Crystal record: Hf4ZrCu (P4/mmm)

The starting structure is a calculated one from the Alexandria database (agm005907312).

VASP relaxed the cell in r2SCAN, with PBE PAW potentials (Cu, Zr_sv, Hf_pv), a 500 eV cutoff, Gaussian smearing of 0.1 eV. A copy was also relaxed with PBEsol (Quantum ESPRESSO) and the machine-learned potential MACE-MPA-0.

Computing times, on virtual CPUs of a shared Intel Xeon server
Method | k-points | One run
r2SCAN (VASP) | 12×12×3 | not given
r2SCAN (GPAW) | 12×12×3 | 1.7 min on 8 CPUs
PBEsol (Quantum ESPRESSO) | 12×12×3 | not given
TM (VASP) | 12×12×3 | not given
MACE-MPA-0 | n/a | under 1 s on 1 CPU
One run is the wall time to compute the 6-atom cell from scratch, at fixed geometry with those k-points, plus any analysis of its bands, orbitals and charges, which differs between methods.

The density of states is a broadened average over interpolated bands, and can be 20% or more from the value at the Fermi level itself.

The crystal is tetragonal (P4/mmm). Its primitive cell in extended XYZ format, in Å:
6
Lattice="3.146 0 0 0 3.146 0 0 0 12.4579" pbc="T T T"
Cu 1.573 1.573 6.229
Zr 0 0 0
Hf 0 0 4.494
Hf 0 0 7.964
Hf 1.573 1.573 2.359
Hf 1.573 1.573 10.099

Property | r2SCAN | PBEsol | MACE-MPA-0
Formation energy (eV/atom) | −0.036 | −0.052 | −0.047
Volume per atom (Å³) | 20.55 | 19.91 | 20.75
Bulk modulus (GPa) | n/a | n/a | 105
Density of states at E_F (states/eV per atom) | 0.98 | 1.03 | n/a

It has no band gap in r2SCAN, and the states at the Fermi level are mainly Hf d and Zr d.

At 0 K, MACE-MPA-0 finds no imaginary vibration in a supercell of 24 atoms.